Cubic YTiPdCu from first principles

This crystal was built from YScPdCu (F-43m) by replacing Sc by Ti.

Our DFT code relaxed the cell in r2SCAN, with our DFT code's soft PAW datasets, plane waves to 500 eV, Gaussian smearing of 0.1 eV. A copy was also relaxed with the hybrid HSE06 (our DFT code).

Computing times, on virtual CPUs of a shared AMD EPYC server
Method | k-points | One run
r2SCAN (our DFT code) | 10×10×10 | 51 s on 1 CPU
r2SCAN+SOC (VASP) | 10×10×10 | not given
r2SCAN+D3(BJ)-ATM (our DFT code) | 10×10×10 | 41 s on 1 CPU
MS1 (VASP) | 10×10×10 | not given
HSE06 (our DFT code) | 8×8×8 | 39 s on 8 CPUs
HISS (our DFT code) | 8×8×8 | 41 s on 8 CPUs
One run is the wall time to compute the 4-atom cell from scratch, at fixed geometry with those k-points, plus any analysis of its bands, orbitals and charges, which differs between methods.

A machine-learned potential finds that this structure, once disturbed, distorts and gains at least 90 meV per atom. r2SCAN tends to overstate a metal's moments. The plasma energy is the unscreened one, from the bands' slopes on the Fermi surface, which was sampled on a fine grid of its own, and not on the k-mesh. It is not the plasmon's energy, which is shifted by transitions between bands. Among metals that have been measured, Drude fits to optical data mostly come within 10% of such values for simple and noble metals. They are up to about 40% lower for transition metals and their compounds, and lower still for strongly correlated ones. HSE06 tends to make a metal's bands too wide and its moments too large, so a GGA is often nearer to measurement. Bulk YTiPdCu was computed with parallel spins. At its relaxed geometry under PBEsol, the lower of two antiparallel starts ends within 15 meV per magnetic atom, so the true order is left open. That test may not hold for r2SCAN, which finds much larger moments. A review of the runs doubts the spin moment per atom from r2SCAN+SOC (VASP), as the run may have ended in a false, metastable or unconverged electronic or spin state.

The crystal is cubic (F-43m). Its primitive cell in JSON:
{"lattice_angstrom": [[0.0, 3.3225, 3.3225], [3.3225, 0.0, 3.3225], [3.3225, 3.3225, 0.0]], "species": ["Ti", "Cu", "Y", "Pd"], "fractional": [[0.5, 0.5, 0.5], [0.25, 0.25, 0.25], [0.0, 0.0, 0.0], [0.75, 0.75, 0.75]]}

At 0 K, PBEsol in our DFT code finds it unstable against strain, though HSE06 finds no imaginary vibration at the zone centre.

Method | Formation energy (eV/atom) | Spin moment per atom (μB) | Volume per atom (Å³) | Drude plasma energy (mean over directions), in eV
r2SCAN | −0.298 | 0.46 | 18.34 | 4.86
HSE06 | −0.399 | 0.50 | 18.89 | n/a

It has no band gap in r2SCAN, and the states at the Fermi level are mainly Ti d and Y d. It has none in HSE06 or HISS either. MS1 in the program VASP disagrees on the spin moment per atom, giving 0.18 μB. PBEsol in our DFT code disagrees on the spin moment per atom, giving 0.18 μB.